Relaxed structures: CdI2O6

Sheets with different numbers of (001) layers were taken from layered CdI2O6, stacked as in the bulk. Each sheet stands free in vacuum, and its atoms and in-plane lattice relaxed.

CdI2O6 (P212121), relaxed in PBE+D3(BJ) (VASP):
{"group": "P2_12_12_1", "cell": {"a": 5.62, "b": 5.831, "c": 17.328}, "sites": [["Cd", "4a", 0.2078, 0.3215, 0.9062], ["I", "4a", 0.0425, 0.6433, 0.0772], ["I", "4a", 0.2478, 0.7736, 0.7111], ["O", "4a", 0.0195, 0.4567, 0.7904], ["O", "4a", 0.0425, 0.896, 0.4843], ["O", "4a", 0.047, 0.0234, 0.1635], ["O", "4a", 0.105, 0.0117, 0.3366], ["O", "4a", 0.1384, 0.6147, 0.6244], ["O", "4a", 0.2155, 0.3199, 0.4548]]}

A sheet of CdI2O6 (P212121), 1 layer, relaxed in PBE+D3(BJ) (VASP):
18
Lattice="5.6842 0 0 0 5.9164 0 0 0 20.316" pbc="T T F"
O 5.584 3.335 6.458
I 1.405 4.347 6.635
O 3.343 5.9 7.315
O 2.525 3.127 7.424
O 0.715 5.314 8.055
Cd 4.478 3.977 8.529
I 2.686 0.827 8.831
O 4.189 1.818 9.276
O 3.118 5.305 9.926
O 0.276 3.57 10.39
O 1.347 1.14 11.04
I 5.528 2.131 11.485
Cd 1.636 4.898 11.787
O 3.557 3.561 12.261
O 5.367 5.747 12.892
O 0.501 2.975 13.001
I 4.247 4.528 13.681
O 2.742 5.54 13.858

A sheet of CdI2O6 (P212121), 2 layers, relaxed in PBE+D3(BJ) (VASP):
36
Lattice="5.6444 0 0 0 5.8637 0 0 0 28.9795" pbc="T T F"
O 5.537 3.289 6.416
I 1.395 4.303 6.599
O 3.311 5.856 7.307
O 2.513 3.081 7.381
O 0.699 5.252 8.031
Cd 4.446 3.939 8.523
I 2.628 0.817 8.824
O 4.128 1.808 9.3
O 3.07 5.24 9.908
O 0.242 3.536 10.423
O 1.244 1.074 10.979
I 5.425 2.092 11.496
Cd 1.636 4.821 11.79
O 3.589 3.598 12.309
O 0.574 2.875 12.997
O 5.359 5.718 12.97
I 4.209 4.533 13.8
O 2.705 5.599 13.787
I 1.436 1.602 15.18
O 2.94 2.667 15.193
O 0.285 2.786 16.009
O 5.07 5.806 15.983
O 2.055 0.667 16.671
Cd 4.009 1.89 17.189
I 0.219 5.024 17.484
O 4.4 4.006 18.001
O 5.402 0.604 18.556
O 2.574 2.309 19.072
O 1.516 4.74 19.679
I 3.017 3.749 20.156
Cd 1.199 1.007 20.457
O 4.945 2.321 20.948
O 3.131 0.149 21.599
O 2.333 2.924 21.673
I 4.25 1.371 22.381
O 0.108 0.357 22.563
